Relaxed structures: CaZnGe

In CaZnGe, every Ca atom was replaced by Li, Mg or La. Each began in the structure of CaZnGe, and the atoms and the lattice relaxed within its symmetry.

CaZnGe (P63/mmc), relaxed in r2SCAN (our DFT code):
{"group": "P6_3/mmc", "cell": {"a": 4.258, "c": 8.26}, "sites": [["Ca", "2a", 0, 0, 0], ["Ge", "2d", "1/3", "2/3", 0.75], ["Zn", "2c", "1/3", "2/3", 0.25]]}

CaZnGe (P63/mmc), relaxed in WC (GPAW):
{"group": "P6_3/mmc", "cell": {"a": 4.248, "c": 8.111}, "sites": [["Ca", "2a", 0, 0, 0], ["Ge", "2d", "1/3", "2/3", 0.75], ["Zn", "2c", "1/3", "2/3", 0.25]]}

CaZnGe (P63/mmc), relaxed in optB88-vdW (VASP):
{"group": "P6_3/mmc", "cell": {"a": 4.31, "c": 8.131}, "sites": [["Ca", "2a", 0, 0, 0], ["Ge", "2d", "1/3", "2/3", 0.75], ["Zn", "2c", "1/3", "2/3", 0.25]]}

CaZnGe (P63/mmc), relaxed in r2SCAN+SOC (our DFT code):
{"group": "P6_3/mmc", "cell": {"a": 4.257, "c": 8.264}, "sites": [["Ca", "2a", 0, 0, 0], ["Ge", "2d", "1/3", "2/3", 0.75], ["Zn", "2c", "1/3", "2/3", 0.25]]}

CaZnGe (P63/mmc), relaxed in OFR2 (VASP):
{"group": "P6_3/mmc", "cell": {"a": 4.228, "c": 8.136}, "sites": [["Ca", "2a", 0, 0, 0], ["Ge", "2d", "1/3", "2/3", 0.75], ["Zn", "2c", "1/3", "2/3", 0.25]]}

CaZnGe (P63/mmc), relaxed in HSE06 (our DFT code):
{"group": "P6_3/mmc", "cell": {"a": 4.3, "c": 8.257}, "sites": [["Ca", "2a", 0, 0, 0], ["Ge", "2d", "1/3", "2/3", 0.75], ["Zn", "2c", "1/3", "2/3", 0.25]]}

LiZnGe (P63/mmc), relaxed in PBEsol (our DFT code):
{"group": "P6_3/mmc", "cell": {"a": 4.26, "c": 6.002}, "sites": [["Ge", "2d", "1/3", "2/3", 0.75], ["Li", "2a", 0, 0, 0], ["Zn", "2c", "1/3", "2/3", 0.25]]}

LiZnGe (P63/mmc), relaxed in optB88-vdW (VASP):
{"group": "P6_3/mmc", "cell": {"a": 4.335, "c": 6.183}, "sites": [["Ge", "2d", "1/3", "2/3", 0.75], ["Li", "2a", 0, 0, 0], ["Zn", "2c", "1/3", "2/3", 0.25]]}

LiZnGe (P63/mmc), relaxed in r2SCAN+SOC (our DFT code):
{"group": "P6_3/mmc", "cell": {"a": 4.264, "c": 6.114}, "sites": [["Ge", "2d", "1/3", "2/3", 0.75], ["Li", "2a", 0, 0, 0], ["Zn", "2c", "1/3", "2/3", 0.25]]}

LiZnGe (P63/mmc), relaxed in OFR2 (VASP):
{"group": "P6_3/mmc", "cell": {"a": 4.235, "c": 6.018}, "sites": [["Ge", "2d", "1/3", "2/3", 0.75], ["Li", "2a", 0, 0, 0], ["Zn", "2c", "1/3", "2/3", 0.25]]}

LiZnGe (P63/mmc), relaxed in HSE06 (our DFT code):
{"group": "P6_3/mmc", "cell": {"a": 4.299, "c": 6.168}, "sites": [["Ge", "2d", "1/3", "2/3", 0.75], ["Li", "2a", 0, 0, 0], ["Zn", "2c", "1/3", "2/3", 0.25]]}

MgZnGe (P63/mmc), unstable to distortion according to a learned potential, relaxed in PBEsol (our DFT code):
{"group": "P6_3/mmc", "cell": {"a": 4.183, "c": 7.227}, "sites": [["Ge", "2d", "1/3", "2/3", 0.75], ["Mg", "2a", 0, 0, 0], ["Zn", "2c", "1/3", "2/3", 0.25]]}

MgZnGe (P63/mmc), unstable to distortion according to a learned potential, relaxed in optB88-vdW (VASP):
{"group": "P6_3/mmc", "cell": {"a": 4.236, "c": 7.42}, "sites": [["Ge", "2d", "1/3", "2/3", 0.75], ["Mg", "2a", 0, 0, 0], ["Zn", "2c", "1/3", "2/3", 0.25]]}

MgZnGe (P63/mmc), unstable to distortion according to a learned potential, relaxed in r2SCAN+SOC (our DFT code):
{"group": "P6_3/mmc", "cell": {"a": 4.147, "c": 7.503}, "sites": [["Ge", "2d", "1/3", "2/3", 0.75], ["Mg", "2a", 0, 0, 0], ["Zn", "2c", "1/3", "2/3", 0.25]]}

MgZnGe (P63/mmc), unstable to distortion according to a learned potential, relaxed in OFR2 (VASP):
{"group": "P6_3/mmc", "cell": {"a": 4.125, "c": 7.41}, "sites": [["Ge", "2d", "1/3", "2/3", 0.75], ["Mg", "2a", 0, 0, 0], ["Zn", "2c", "1/3", "2/3", 0.25]]}

MgZnGe (P63/mmc), unstable to distortion according to a learned potential, relaxed in HSE06 (our DFT code):
{"group": "P6_3/mmc", "cell": {"a": 4.2, "c": 7.409}, "sites": [["Ge", "2d", "1/3", "2/3", 0.75], ["Mg", "2a", 0, 0, 0], ["Zn", "2c", "1/3", "2/3", 0.25]]}

LaZnGe (P63/mmc), relaxed in r2SCAN (our DFT code):
{"group": "P6_3/mmc", "cell": {"a": 4.257, "c": 8.851}, "sites": [["Ge", "2d", "1/3", "2/3", 0.75], ["La", "2a", 0, 0, 0], ["Zn", "2c", "1/3", "2/3", 0.25]]}

LaZnGe (P63/mmc), relaxed in optB88-vdW (VASP):
{"group": "P6_3/mmc", "cell": {"a": 4.298, "c": 8.763}, "sites": [["Ge", "2d", "1/3", "2/3", 0.75], ["La", "2a", 0, 0, 0], ["Zn", "2c", "1/3", "2/3", 0.25]]}

LaZnGe (P63/mmc), relaxed in r2SCAN+SOC (our DFT code):
{"group": "P6_3/mmc", "cell": {"a": 4.257, "c": 8.847}, "sites": [["Ge", "2d", "1/3", "2/3", 0.75], ["La", "2a", 0, 0, 0], ["Zn", "2c", "1/3", "2/3", 0.25]]}

LaZnGe (P63/mmc), relaxed in OFR2 (VASP):
{"group": "P6_3/mmc", "cell": {"a": 4.225, "c": 8.714}, "sites": [["Ge", "2d", "1/3", "2/3", 0.75], ["La", "2a", 0, 0, 0], ["Zn", "2c", "1/3", "2/3", 0.25]]}

LaZnGe (P63/mmc), relaxed in HSE06 (our DFT code):
{"group": "P6_3/mmc", "cell": {"a": 4.279, "c": 8.798}, "sites": [["Ge", "2d", "1/3", "2/3", 0.75], ["La", "2a", 0, 0, 0], ["Zn", "2c", "1/3", "2/3", 0.25]]}

LaZnGe (P63/mmc), relaxed in WC (SIESTA):
{"group": "P6_3/mmc", "cell": {"a": 4.249, "c": 8.599}, "sites": [["Ge", "2d", "1/3", "2/3", 0.75], ["La", "2a", 0, 0, 0], ["Zn", "2c", "1/3", "2/3", 0.25]]}

LaZnGe (P63/mmc), held on the lattice of CaZnGe, relaxed in r2SCAN (our DFT code):
{"group": "P6_3/mmc", "cell": {"a": 4.257, "c": 8.261}, "sites": [["Ge", "2d", "1/3", "2/3", 0.75], ["La", "2a", 0, 0, 0], ["Zn", "2c", "1/3", "2/3", 0.25]]}

LaZnGe (P63/mmc), held on the lattice of CaZnGe, relaxed in PBEsol (our DFT code):
{"group": "P6_3/mmc", "cell": {"a": 4.247, "c": 8.054}, "sites": [["Ge", "2d", "1/3", "2/3", 0.75], ["La", "2a", 0, 0, 0], ["Zn", "2c", "1/3", "2/3", 0.25]]}

LaZnGe (P63/mmc), held on the lattice of CaZnGe, relaxed in optB88-vdW (VASP):
{"group": "P6_3/mmc", "cell": {"a": 4.31, "c": 8.13}, "sites": [["Ge", "2d", "1/3", "2/3", 0.75], ["La", "2a", 0, 0, 0], ["Zn", "2c", "1/3", "2/3", 0.25]]}

LaZnGe (P63/mmc), held on the lattice of CaZnGe, relaxed in r2SCAN+SOC (our DFT code):
{"group": "P6_3/mmc", "cell": {"a": 4.256, "c": 8.265}, "sites": [["Ge", "2d", "1/3", "2/3", 0.75], ["La", "2a", 0, 0, 0], ["Zn", "2c", "1/3", "2/3", 0.25]]}

LaZnGe (P63/mmc), held on the lattice of CaZnGe, relaxed in OFR2 (VASP):
{"group": "P6_3/mmc", "cell": {"a": 4.229, "c": 8.138}, "sites": [["Ge", "2d", "1/3", "2/3", 0.75], ["La", "2a", 0, 0, 0], ["Zn", "2c", "1/3", "2/3", 0.25]]}

LaZnGe (P63/mmc), held on the lattice of CaZnGe, relaxed in HSE06 (our DFT code):
{"group": "P6_3/mmc", "cell": {"a": 4.3, "c": 8.255}, "sites": [["Ge", "2d", "1/3", "2/3", 0.75], ["La", "2a", 0, 0, 0], ["Zn", "2c", "1/3", "2/3", 0.25]]}
